Crystal record: TaVH (Cm)

The starting structure is that of V2H (I4_1/amd), with half of the V replaced by Ta in one ordered arrangement.

Method
PBEsol: plane-wave DFT (VASP), gave the structure
SevenNet-l3i5: machine-learned potential, relaxed for itself

Computing times, on virtual CPUs of a shared server
Method | k-points | One run
PBEsol (VASP) | 7×7×7 | 2.7 min on 8 CPUs
SevenNet-l3i5 | n/a | 1.3 s on 1 CPU
One run is the wall time to compute the 12-atom cell from scratch, at fixed geometry with those k-points, plus any analysis of its bands, orbitals and charges, which differs between methods.

The density of states is a broadened average over interpolated bands, and can be 20% or more from the value at the Fermi level itself. The k-mesh alone can make changes of about 3% in the density of states, so its trend here is hardly resolved.

Structure
Monoclinic, Cm (No. 8), with a = 9.100 Å, b = 6.409 Å, c = 6.285 Å, β = 133.3°
H 2a (0.879, 0, 0.154), 4b (0.116, 0.168, 0.123), 2a (0.868, 0, 0.750)
V 4b (0.366, 0.232, 0.839), 2a (0.608, 0, 0.840), 2a (0.149, 0, 0.392)
Ta 2a (0.623, 0, 0.346), 2a (0.132, 0, 0.860), 4b (0.389, 0.252, 0.366)

Properties
Property | PBEsol | SevenNet-l3i5
Formation energy (eV/atom) | −0.143 | −0.071
Bulk modulus (GPa) | n/a | 174
Density of states within 0.4 eV of E_F (states/eV per atom) | 0.62 | n/a

Stability
At 0 K, SevenNet-l3i5 finds no imaginary vibration at the zone centre.